Monoclinic Sn2In2Te5 from first principles

Sn2In2Te5 was modelled from Sn2Sb2Se5 (Cm; itself made from Ge2Sb2Te5 by substitution) by replacing Se by Te, then replacing Sb by In.

We optimised the atoms and lattice with plane-wave r2SCAN in our DFT code, keeping the symmetry. For comparison we relaxed it with the hybrid HSE06 (our DFT code), PBEsol (our DFT code) and the machine-learned potential PET-OMat-S.

Computing times, on virtual CPUs of a shared AMD EPYC server
Method | k-points | One run
r2SCAN (our DFT code) | 7×7×5 | 2.9 min on 2 CPUs
PBEsol (our DFT code) | 7×7×5 | 3.3 min on 1 CPU
OFR2 (VASP) | 7×7×5 | not given
HSE06 (our DFT code) | 7×7×5 | 2.3 min on 12 CPUs
PET-OMat-S | n/a | under 1 s on 1 CPU
One run is the wall time to compute the 9-atom cell from scratch, at fixed geometry with those k-points, plus any analysis of its bands, orbitals and charges, which differs between methods.

A machine-learned potential finds that this structure, once disturbed, distorts and gains at least 6 meV per atom. HSE06 tends to make a metal's bands too wide and its moments too large, so a GGA is often nearer to measurement. The density of states is a broadened average over interpolated bands, and can be 20% or more from the value at the Fermi level itself.

Method | Formation energy (eV/atom) | Volume per atom (Å³) | Density of states at E_F (states/eV per atom) | Highest phonon at Γ (cm⁻¹)
r2SCAN | −0.293 | 32.63 | 0.30 | 143
HSE06 | −0.273 | 33.51 | 0.12 | n/a
PBEsol | −0.231 | 30.89 | 0.35 | n/a
PET-OMat-S | −0.246 | 33.36 | n/a | 134

It has no band gap in r2SCAN. It has none in HSE06 either.

At 0 K, r2SCAN finds it unstable, with imaginary vibration at the zone centre (down to 30i cm⁻¹).

The crystal is monoclinic (Cm). Its primitive cell in extended XYZ format, in Å:
9
Lattice="6.838 -3.1309 -0.0439 6.838 3.1309 -0.0439 -6.8738 0 6.9017" pbc="T T T"
Te 1.286 0 4.013
Te -2.77 0 5.46
Te 6.825 0 6.767
Te 9.648 0 1.391
Te 5.53 0 2.723
Sn 6.73 0 0.002
Sn 2.676 0 1.291
In -1.402 0 2.875
In 8.252 0 4.042